Relaxed structures: Ga3Al4BN8

One point defect at a time was put into Ga3Al4BN8: Al vacancy (site 2 of 3); Ga-on-Al antisite (site 2 of 3); Al vacancy (site 3 of 3). The perfect cell has 32 atoms. Its lattice was held, and the atoms relaxed.

Ga3Al4BN8 (Cm), relaxed in r2SCAN:
{"group": "Cm", "cell": {"a": 9.923, "b": 6.138, "c": 7.271, "beta": 132.93}, "sites": [["Al", "2a", 0.0812, 0, 0.1641], ["Al", "2a", 0.1618, 0.5, 0.838], ["Al", "4b", 0.412, 0.2481, 0.3274], ["B", "2a", 0.0868, 0.5, 0.1647], ["Ga", "2a", 0.1795, 0, 0.8431], ["Ga", "4b", 0.3337, 0.2554, 0.6653], ["N", "2a", 0.2558, 0.5, 0.17], ["N", "2a", 0.2711, 0, 0.1732], ["N", "2a", 0.3532, 0.5, 0.8429], ["N", "2a", 0.3902, 0, 0.8742], ["N", "4b", 0.027, 0.2506, 0.6622], ["N", "4b", 0.0973, 0.2715, 0.3101]]}

Ga3Al4BN8 (Cm), relaxed in r2SCAN+D3(BJ):
{"group": "Cm", "cell": {"a": 9.889, "b": 6.119, "c": 7.252, "beta": 132.9}, "sites": [["Al", "2a", 0.0811, 0, 0.1642], ["Al", "2a", 0.1617, 0.5, 0.8382], ["Al", "4b", 0.4121, 0.2481, 0.3274], ["B", "2a", 0.0869, 0.5, 0.165], ["Ga", "2a", 0.1796, 0, 0.8431], ["Ga", "4b", 0.3335, 0.2553, 0.6651], ["N", "2a", 0.2559, 0.5, 0.1701], ["N", "2a", 0.2711, 0, 0.1731], ["N", "2a", 0.3532, 0.5, 0.843], ["N", "2a", 0.3904, 0, 0.8742], ["N", "4b", 0.027, 0.2505, 0.662], ["N", "4b", 0.0974, 0.2716, 0.31]]}

A neutral Al vacancy (site 2 of 3) in Ga3Al4BN8 (Cm), 32-atom cell, spin-polarized, relaxed in r2SCAN (doubtful: the run may have ended in a false, metastable or unconverged electronic or spin state):
31
Lattice="0 -6.1381 0 -0.0049 3.069 -5.3238 9.9231 0 0.0091" pbc="T T T"
B 5.031 -3.069 -4.476
Al 4.933 0 -4.505
N 1.822 -3.069 -4.446
N 6.657 -3.069 -4.418
Al 9.895 -3.069 -4.417
N 6.784 0 -4.389
B 9.903 0 -4.329
N 1.565 0 -4.152
N 4.409 -1.669 -3.713
N 4.409 1.669 -3.713
Al 2.528 -1.59 -3.645
Al 7.403 -1.526 -3.563
N 9.317 -1.417 -3.616
N 9.317 1.417 -3.616
Al 7.403 1.526 -3.563
Al 2.528 1.59 -3.645
N 1.929 -4.737 -1.916
N 1.929 -1.402 -1.916
Ga 4.954 -4.554 -1.802
N 6.907 -4.606 -1.785
Ga 4.954 -1.584 -1.802
N 6.907 -1.532 -1.785
Ga 0.021 -4.61 -1.729
Ga 0.021 -1.528 -1.729
N 4.312 -3.069 -0.888
Al 7.371 0 -0.858
Ga 7.512 -3.069 -0.818
Ga 2.623 0 -0.837
N 9.251 0 -0.808
N 4.526 0 -0.693
N 9.486 -3.069 -0.594

A neutral Al vacancy (site 2 of 3) in Ga3Al4BN8 (Cm), 32-atom cell, spin-polarized, relaxed in PBEsol:
31
Lattice="0 -6.1411 0 -0.0105 3.0706 -5.3284 9.9303 0 0.0194" pbc="T T T"
N 1.816 -3.071 -4.466
B 5.026 -3.071 -4.471
Al 4.932 0 -4.502
N 6.645 -3.071 -4.413
Al 9.893 -3.071 -4.407
N 6.785 0 -4.386
B 9.915 0 -4.286
N 1.555 0 -4.113
N 4.416 -1.683 -3.721
Al 2.525 -1.587 -3.66
Al 2.525 1.587 -3.66
N 4.416 1.683 -3.721
Al 7.404 -1.532 -3.558
N 9.318 -1.412 -3.605
N 9.318 1.412 -3.605
Al 7.404 1.532 -3.558
N 1.933 -4.735 -1.929
N 1.933 -1.406 -1.929
Ga 4.95 -4.559 -1.805
N 6.905 -4.601 -1.775
Ga 4.95 -1.582 -1.805
N 6.905 -1.54 -1.775
Ga 0.033 -4.615 -1.729
Ga 0.033 -1.526 -1.729
N 4.307 -3.071 -0.887
Ga 2.617 0 -0.858
Ga 7.531 -3.071 -0.806
Al 7.369 0 -0.848
N 9.251 0 -0.8
N 4.528 0 -0.69
N 9.507 -3.071 -0.57

A neutral Al vacancy (site 2 of 3) in Ga3Al4BN8 (Cm), 32-atom cell, spin-polarized, relaxed in r2SCAN+D3(BJ) (doubtful):
31
Lattice="0 -6.1191 0 -0.0043 3.0596 -5.3125 9.889 0 0.0079" pbc="T T T"
B 5.008 -3.06 -4.466
N 1.804 -3.06 -4.398
N 6.622 -3.06 -4.406
Al 9.854 -3.06 -4.409
B 0.007 0 -4.362
Al 4.923 0 -4.44
N 6.759 0 -4.385
N 1.57 0 -4.22
N 4.369 -1.659 -3.706
N 4.369 1.659 -3.706
Al 2.466 -1.555 -3.62
Al 7.392 -1.523 -3.561
N 9.283 -1.413 -3.617
N 9.283 1.413 -3.617
Al 7.392 1.523 -3.561
Al 2.466 1.555 -3.62
N 1.939 -4.712 -1.869
N 1.939 -1.407 -1.869
Ga 4.933 -4.594 -1.831
N 6.868 -4.595 -1.787
Ga 4.933 -1.525 -1.831
N 6.868 -1.524 -1.787
Ga 0.042 -4.604 -1.736
Ga 0.042 -1.516 -1.736
N 4.458 -3.06 -0.892
Al 7.35 0 -0.853
Ga 7.497 -3.06 -0.826
Ga 2.579 0 -0.799
N 9.21 0 -0.811
N 4.494 0 -0.681
N 9.438 -3.06 -0.618

A neutral Ga-on-Al antisite (site 2 of 3) in Ga3Al4BN8 (Cm), 32-atom cell, relaxed in r2SCAN:
32
Lattice="0 -6.1381 0 -0.0049 3.069 -5.3238 9.9231 0 0.0091" pbc="T T T"
N 1.827 -3.069 -4.4
B 5.002 -3.069 -4.447
N 6.648 -3.069 -4.413
Al 9.909 -3.069 -4.438
B 0.029 0 -4.44
N 1.668 0 -4.379
Al 4.959 0 -4.444
N 6.794 0 -4.391
N 4.383 -1.664 -3.674
N 9.341 -1.405 -3.663
N 9.341 1.405 -3.663
N 4.383 1.664 -3.674
Al 2.46 -1.547 -3.581
Al 7.424 -1.524 -3.574
Al 2.46 1.547 -3.581
Al 7.424 1.524 -3.574
Ga 0 -4.637 -1.78
N 1.928 -4.631 -1.813
Ga 4.981 -4.578 -1.787
N 6.91 -4.609 -1.793
Ga 4.981 -1.56 -1.787
Ga 0 -1.501 -1.78
N 1.928 -1.507 -1.813
N 6.91 -1.529 -1.793
Ga 2.417 -3.069 -0.852
Al 7.371 0 -0.854
N 4.341 -3.069 -0.841
Ga 7.518 -3.069 -0.827
Ga 2.561 0 -0.831
N 9.241 0 -0.822
N 9.454 -3.069 -0.658
N 4.496 0 -0.669

A neutral Ga-on-Al antisite (site 2 of 3) in Ga3Al4BN8 (Cm), 32-atom cell, relaxed in PBEsol:
32
Lattice="0 -6.1411 0 -0.0105 3.0706 -5.3284 9.9303 0 0.0194" pbc="T T T"
N 1.825 -3.071 -4.404
B 4.999 -3.071 -4.438
N 6.639 -3.071 -4.407
Al 9.911 -3.071 -4.431
B 0.022 0 -4.438
N 1.657 0 -4.382
Al 4.957 0 -4.441
N 6.795 0 -4.39
N 4.388 -1.677 -3.677
N 9.35 -1.394 -3.66
N 9.35 1.394 -3.66
N 4.388 1.677 -3.677
Al 2.461 -1.546 -3.584
Al 7.428 -1.527 -3.572
Al 2.461 1.546 -3.584
Al 7.428 1.527 -3.572
Ga -0.003 -4.639 -1.781
N 1.927 -4.634 -1.811
Ga 4.982 -4.58 -1.784
N 6.912 -4.608 -1.787
Ga 4.982 -1.561 -1.784
Ga -0.003 -1.502 -1.781
N 1.927 -1.507 -1.811
N 6.912 -1.533 -1.787
Ga 2.414 -3.071 -0.849
N 4.338 -3.071 -0.838
Ga 7.526 -3.071 -0.821
Ga 2.566 0 -0.83
Al 7.369 0 -0.845
N 9.243 0 -0.814
N 4.503 0 -0.66
N 9.463 -3.071 -0.644

A neutral Ga-on-Al antisite (site 2 of 3) in Ga3Al4BN8 (Cm), 32-atom cell, relaxed in r2SCAN+D3(BJ):
32
Lattice="0 -6.1191 0 -0.0043 3.0596 -5.3125 9.889 0 0.0079" pbc="T T T"
N 1.821 -3.06 -4.391
B 4.986 -3.06 -4.437
N 6.626 -3.06 -4.404
Al 9.874 -3.06 -4.429
B 0.029 0 -4.429
N 1.663 0 -4.37
Al 4.941 0 -4.434
N 6.771 0 -4.383
N 4.369 -1.66 -3.667
N 9.31 -1.4 -3.656
N 9.31 1.4 -3.656
N 4.369 1.66 -3.667
Al 2.453 -1.542 -3.574
Al 7.4 -1.52 -3.568
Al 2.453 1.542 -3.574
Al 7.4 1.52 -3.568
Ga -0.001 -4.623 -1.776
N 1.922 -4.617 -1.81
Ga 4.963 -4.565 -1.785
N 6.887 -4.595 -1.791
Ga 4.963 -1.554 -1.785
Ga -0.001 -1.496 -1.776
N 1.922 -1.502 -1.81
N 6.887 -1.524 -1.791
Al 7.344 0 -0.852
Ga 2.408 -3.06 -0.849
N 4.326 -3.06 -0.84
Ga 7.492 -3.06 -0.826
Ga 2.552 0 -0.829
N 9.209 0 -0.821
N 9.423 -3.06 -0.657
N 4.482 0 -0.668

A neutral Ga-on-Al antisite (site 2 of 3) in Ga3Al4BN8 (Cm), 32-atom cell, relaxed in HSE06:
32
Lattice="0 -6.1254 0 -0.0086 3.0627 -5.3257 9.9024 0 0.0159" pbc="T T T"
N 1.82 -3.063 -4.402
B 4.986 -3.063 -4.442
N 6.628 -3.063 -4.409
Al 9.883 -3.063 -4.435
B 0.023 0 -4.439
N 1.659 0 -4.381
Al 4.944 0 -4.444
N 6.776 0 -4.39
N 4.374 -1.666 -3.673
N 9.322 -1.397 -3.659
N 9.322 1.397 -3.659
N 4.374 1.666 -3.673
Al 2.451 -1.543 -3.58
Al 7.406 -1.521 -3.571
Al 2.451 1.543 -3.58
Al 7.406 1.521 -3.571
Ga -0.003 -4.628 -1.781
N 1.924 -4.622 -1.813
Ga 4.969 -4.569 -1.784
N 6.897 -4.599 -1.79
Ga 4.969 -1.557 -1.784
Ga -0.003 -1.497 -1.781
N 1.924 -1.504 -1.813
N 6.897 -1.527 -1.79
Ga 2.408 -3.063 -0.85
N 4.33 -3.063 -0.837
Ga 7.504 -3.063 -0.821
Ga 2.557 0 -0.829
Al 7.352 0 -0.848
N 9.22 0 -0.815
N 9.437 -3.063 -0.65
N 4.489 0 -0.664

A neutral Al vacancy (site 3 of 3) in Ga3Al4BN8 (Cm), 32-atom cell, spin-polarized, relaxed in r2SCAN (doubtful: the cell, or its vacuum, may be too small for this result):
31
Lattice="0 -6.1381 0 -0.0049 3.069 -5.3238 9.9231 0 0.0091" pbc="T T T"
B 0.135 0 -4.556
N 1.85 -3.069 -4.452
N 1.72 0 -4.506
Al 4.908 0 -4.484
B 4.98 -3.069 -4.439
N 6.675 -3.069 -4.374
N 6.732 0 -4.448
N 4.367 -1.673 -3.693
N 4.367 1.673 -3.693
Al 2.409 -1.544 -3.626
Al 7.406 -1.475 -3.582
Al 2.409 1.544 -3.626
Al 7.406 1.475 -3.582
N 9.26 -0.812 -3.487
N 9.26 0.812 -3.487
N 1.948 -4.609 -1.839
Ga 4.983 -4.581 -1.802
N 6.927 -4.631 -1.791
Ga 4.983 -1.557 -1.802
N 1.948 -1.529 -1.839
N 6.927 -1.508 -1.791
Ga 0.046 -4.714 -1.661
Ga 0.046 -1.424 -1.661
Al 2.435 -3.069 -0.938
N 4.293 -3.069 -0.883
Ga 7.524 -3.069 -0.857
Ga 2.561 0 -0.858
Al 7.416 0 -0.79
N 9.47 -3.069 -0.721
N 4.51 0 -0.681
N 9.27 0 -0.647

A neutral Al vacancy (site 3 of 3) in Ga3Al4BN8 (Cm), 32-atom cell, spin-polarized, relaxed in PBEsol (doubtful: the cell, or its vacuum, may be too small for this result):
31
Lattice="0 -6.1411 0 -0.0105 3.0706 -5.3284 9.9303 0 0.0194" pbc="T T T"
B 0.139 0 -4.565
N 1.825 -3.071 -4.458
N 1.714 0 -4.509
Al 4.906 0 -4.482
B 4.982 -3.071 -4.433
N 6.661 -3.071 -4.369
N 6.734 0 -4.446
N 4.373 -1.685 -3.696
N 4.373 1.685 -3.696
Al 2.407 -1.55 -3.632
Al 7.411 -1.479 -3.581
Al 7.411 1.479 -3.581
Al 2.407 1.55 -3.632
N 9.263 -0.794 -3.474
N 9.263 0.794 -3.474
N 1.949 -4.616 -1.84
Ga 4.984 -4.584 -1.801
N 6.932 -4.629 -1.786
Ga 4.984 -1.557 -1.801
N 1.949 -1.525 -1.84
N 6.932 -1.512 -1.786
Ga 0.045 -4.719 -1.661
Ga 0.045 -1.422 -1.661
Al 2.434 -3.071 -0.938
N 4.295 -3.071 -0.882
Ga 2.565 0 -0.85
Ga 7.534 -3.071 -0.85
Al 7.412 0 -0.783
N 9.482 -3.071 -0.705
N 4.519 0 -0.673
N 9.271 0 -0.628

A neutral Al vacancy (site 3 of 3) in Ga3Al4BN8 (Cm), 32-atom cell, spin-polarized, relaxed in r2SCAN+D3(BJ) (doubtful: the cell, or its vacuum, may be too small for this result):
31
Lattice="0 -6.1191 0 -0.0043 3.0596 -5.3125 9.889 0 0.0079" pbc="T T T"
B 0.138 0 -4.548
N 1.717 0 -4.498
Al 4.89 0 -4.474
N 1.827 -3.06 -4.444
B 4.964 -3.06 -4.429
N 6.653 -3.06 -4.363
N 6.71 0 -4.439
N 4.351 -1.669 -3.686
N 4.351 1.669 -3.686
Al 2.398 -1.542 -3.62
Al 7.384 -1.471 -3.575
Al 2.398 1.542 -3.62
Al 7.384 1.471 -3.575
N 9.232 -0.811 -3.48
N 9.232 0.811 -3.48
N 1.943 -4.595 -1.837
Ga 4.966 -4.568 -1.8
N 6.906 -4.617 -1.788
Ga 4.966 -1.551 -1.8
N 1.943 -1.524 -1.837
N 6.906 -1.502 -1.788
Ga 0.046 -4.699 -1.658
Ga 0.046 -1.421 -1.658
Al 2.428 -3.06 -0.937
N 4.28 -3.06 -0.883
Ga 7.498 -3.06 -0.855
Ga 2.551 0 -0.854
Al 7.391 0 -0.787
N 9.438 -3.06 -0.72
N 4.495 0 -0.679
N 9.242 0 -0.638

A neutral Al vacancy (site 3 of 3) in Ga3Al4BN8 (Cm), 32-atom cell, spin-polarized, relaxed in HSE06 (doubtful: the cell, or its vacuum, may be too small for this result):
31
Lattice="0 -6.1254 0 -0.0086 3.0627 -5.3257 9.9024 0 0.0159" pbc="T T T"
B 0.12 0 -4.561
N 1.708 0 -4.507
Al 4.894 0 -4.49
N 6.713 0 -4.453
N 1.892 -3.063 -4.45
B 4.974 -3.063 -4.445
N 6.643 -3.063 -4.382
N 4.353 -1.671 -3.694
N 4.353 1.671 -3.694
Al 2.41 -1.52 -3.613
Al 7.39 -1.472 -3.587
Al 2.41 1.52 -3.613
Al 7.39 1.472 -3.587
N 9.233 -0.789 -3.474
N 9.233 0.789 -3.474
N 1.933 -4.601 -1.838
Ga 4.978 -4.571 -1.802
N 6.913 -4.619 -1.796
Ga 4.978 -1.555 -1.802
N 1.933 -1.524 -1.838
N 6.913 -1.506 -1.796
Ga 0.023 -4.72 -1.643
Ga 0.023 -1.405 -1.643
Al 2.421 -3.063 -0.939
N 4.278 -3.063 -0.885
Ga 7.509 -3.063 -0.857
Ga 2.565 0 -0.879
Al 7.42 0 -0.795
N 9.452 -3.063 -0.71
N 4.5 0 -0.681
N 9.255 0 -0.595
